Relaxed structures: Sr2TeH2

In Sr2TeH2, a fraction x of the Te atoms was replaced by Se. Every composition used one cell of 20 atoms with 4 of these sites, and the atoms and the lattice relaxed.

Sr2TeH2 (C2/m), relaxed in HSE06 (VASP):
{"group": "C2/m", "cell": {"a": 5.887, "b": 5.887, "c": 7.156, "beta": 114.28}, "sites": [["H", "4h", 0, 0.25, 0.5], ["Sr", "4i", 0.1459, 0.5, 0.2917], ["Te", "2a", 0, 0, 0]]}

Sr2TeH2 (C2/m), relaxed in PBEsol (GPAW) (doubtful: it relaxed to a cell whose proportions differ from the given one's by over 8%):
{"group": "C2/m", "cell": {"a": 5.825, "b": 5.825, "c": 7.012, "beta": 114.52}, "sites": [["H", "4h", 0, 0.25, 0.5], ["Sr", "4i", 0.1459, 0.5, 0.2916], ["Te", "2a", 0, 0, 0]]}

Sr2TeH2 (started in C2/m), relaxed in r2SCAN (VASP):
{"group": "I4/mmm", "cell": {"a": 4.173, "c": 13.036}, "sites": [["H", "4d", 0, 0.5, 0.25], ["Sr", "4e", 0, 0, 0.3541], ["Te", "2a", 0, 0, 0]]}

Sr8Te3SeH8 (C2/m), relaxed in r2SCAN (VASP):
{"group": "C2/m", "cell": {"a": 11.667, "b": 11.669, "c": 7.125, "beta": 114.04}, "sites": [["H", "4h", 0, 0.1233, 0.5], ["H", "4h", 0, 0.3735, 0.5], ["H", "8j", 0.2495, 0.1249, 0.5042], ["Se", "2a", 0, 0, 0], ["Sr", "4i", 0.1757, 0, 0.7179], ["Sr", "4i", 0.1794, 0.5, 0.706], ["Sr", "8j", 0.0723, 0.2466, 0.2883], ["Te", "2b", 0, 0.5, 0], ["Te", "4e", 0.25, 0.25, 0]]}

Sr4TeSeH4 (P2/m), relaxed in HSE06 (VASP):
{"group": "P2/m", "cell": {"a": 5.752, "b": 5.754, "c": 7.11, "beta": 113.84}, "sites": [["H", "2k", 0, 0.2496, 0.5], ["H", "2l", 0.5, 0.2496, 0.5], ["Se", "1a", 0, 0, 0], ["Sr", "2m", 0.3578, 0, 0.7156], ["Sr", "2n", 0.1426, 0.5, 0.2851], ["Te", "1e", 0.5, 0.5, 0]]}

Sr4TeSeH4 (P2/m), relaxed in PBEsol (GPAW) (doubtful: it relaxed to a cell whose proportions differ from the given one's by over 8%):
{"group": "P2/m", "cell": {"a": 5.687, "b": 5.69, "c": 6.993, "beta": 113.98}, "sites": [["H", "2k", 0, 0.2496, 0.5], ["H", "2l", 0.5, 0.2496, 0.5], ["Se", "1a", 0, 0, 0], ["Sr", "2m", 0.3581, 0, 0.7163], ["Sr", "2n", 0.1423, 0.5, 0.2845], ["Te", "1e", 0.5, 0.5, 0]]}

Sr4TeSeH4 (P2/m), relaxed in r2SCAN (VASP):
{"group": "P2/m", "cell": {"a": 5.763, "b": 5.766, "c": 7.109, "beta": 113.9}, "sites": [["H", "2k", 0, 0.2495, 0.5], ["H", "2l", 0.5, 0.2495, 0.5], ["Se", "1a", 0, 0, 0], ["Sr", "2m", 0.3578, 0, 0.7156], ["Sr", "2n", 0.1425, 0.5, 0.285], ["Te", "1e", 0.5, 0.5, 0]]}

Sr8TeSe3H8 (C2/m), relaxed in PBEsol (GPAW) (doubtful: it relaxed to a cell whose proportions differ from the given one's by over 8%):
{"group": "C2/m", "cell": {"a": 11.23, "b": 11.228, "c": 6.955, "beta": 113.66}, "sites": [["H", "4h", 0, 0.1234, 0.5], ["H", "4h", 0, 0.3731, 0.5], ["H", "8j", 0.2498, 0.1251, 0.506], ["Se", "2a", 0, 0, 0], ["Se", "4e", 0.25, 0.25, 0], ["Sr", "4i", 0.1775, 0, 0.7266], ["Sr", "4i", 0.1816, 0.5, 0.7133], ["Sr", "8j", 0.0702, 0.2462, 0.2795], ["Te", "2b", 0, 0.5, 0]]}

Sr8TeSe3H8 (C2/m), relaxed in r2SCAN (VASP):
{"group": "C2/m", "cell": {"a": 11.377, "b": 11.379, "c": 7.062, "beta": 113.6}, "sites": [["H", "4h", 0, 0.1234, 0.5], ["H", "4h", 0, 0.3731, 0.5], ["H", "8j", 0.2495, 0.1251, 0.5047], ["Se", "2a", 0, 0, 0], ["Se", "4e", 0.25, 0.25, 0], ["Sr", "4i", 0.1773, 0, 0.7254], ["Sr", "4i", 0.1814, 0.5, 0.7131], ["Sr", "8j", 0.0704, 0.2463, 0.2803], ["Te", "2b", 0, 0.5, 0]]}

Sr2SeH2 (C2/m), relaxed in HSE06 (VASP):
{"group": "C2/m", "cell": {"a": 5.603, "b": 5.603, "c": 7.037, "beta": 113.45}, "sites": [["H", "4h", 0, 0.25, 0.5], ["Se", "2a", 0, 0, 0], ["Sr", "4i", 0.1384, 0.5, 0.2768]]}

Sr2SeH2 (C2/m), relaxed in PBEsol (GPAW) (doubtful: it relaxed to a cell whose proportions differ from the given one's by over 8%):
{"group": "C2/m", "cell": {"a": 5.539, "b": 5.539, "c": 6.935, "beta": 113.52}, "sites": [["H", "4h", 0, 0.25, 0.5], ["Se", "2a", 0, 0, 0], ["Sr", "4i", 0.1379, 0.5, 0.2757]]}

Sr2SeH2 (started in C2/m), relaxed in r2SCAN (VASP):
{"group": "I4/mmm", "cell": {"a": 3.968, "c": 12.897}, "sites": [["H", "4d", 0, 0.5, 0.25], ["Se", "2a", 0, 0, 0], ["Sr", "4e", 0, 0, 0.3617]]}
